Relaxed structures: NaFeAs

One point defect at a time was put into NaFeAs: Fe vacancy; Na-on-As antisite. The perfect cell has 24 atoms. Its lattice was held, and the atoms relaxed.

NaFeAs (P4/nmm), relaxed in LDA (CP2K):
{"group": "P4/nmm", "origin": 2, "cell": {"a": 3.819, "c": 6.669}, "sites": [["As", "2c", 0.25, 0.25, 0.1922], ["Fe", "2a", 0.25, 0.75, 0], ["Na", "2c", 0.25, 0.25, 0.6505]]}

A neutral Fe vacancy in NaFeAs (P4/nmm), 24-atom cell, relaxed in PBEsol (VASP):
{"group": "I-4m2", "cell": {"a": 7.737, "c": 13.685}, "sites": [["As", "8i", 0, 0.2468, 0.4167], ["As", "8i", 0, 0.2475, 0.9044], ["Fe", "2a", 0, 0, 0], ["Fe", "4f", 0, 0.5, 0.5012], ["Fe", "8g", 0.2455, 0.2455, 0], ["Na", "8i", 0, 0.2445, 0.6701], ["Na", "8i", 0, 0.2543, 0.1743]]}

A neutral Fe vacancy in NaFeAs (P4/nmm), 24-atom cell, relaxed in LDA (CP2K):
{"group": "I-4m2", "cell": {"a": 7.638, "c": 13.338}, "sites": [["As", "8i", 0, 0.2468, 0.4124], ["As", "8i", 0, 0.2482, 0.9014], ["Fe", "2a", 0, 0, 0], ["Fe", "4f", 0, 0.5, 0.5003], ["Fe", "8g", 0.246, 0.246, 0], ["Na", "8i", 0, 0.2449, 0.6711], ["Na", "8i", 0, 0.2532, 0.1756]]}

A neutral Na-on-As antisite in NaFeAs (P4/nmm), 24-atom cell, spin-polarized, relaxed in PBEsol (VASP) (doubtful):
{"group": "I4mm", "cell": {"a": 7.737, "c": 13.685}, "sites": [["As", "2a", 0, 0, 0.5855], ["As", "4b", 0, 0.5, 0.0949], ["As", "8c", 0.2482, 0.2482, 0.3989], ["Fe", "8d", 0, 0.2364, 0.9982], ["Fe", "8d", 0, 0.2551, 0.4954], ["Na", "2a", 0, 0, 0.1504], ["Na", "2a", 0, 0, 0.3445], ["Na", "2a", 0, 0, 0.8235], ["Na", "4b", 0, 0.5, 0.3206], ["Na", "8c", 0.2347, 0.2347, 0.6737]]}
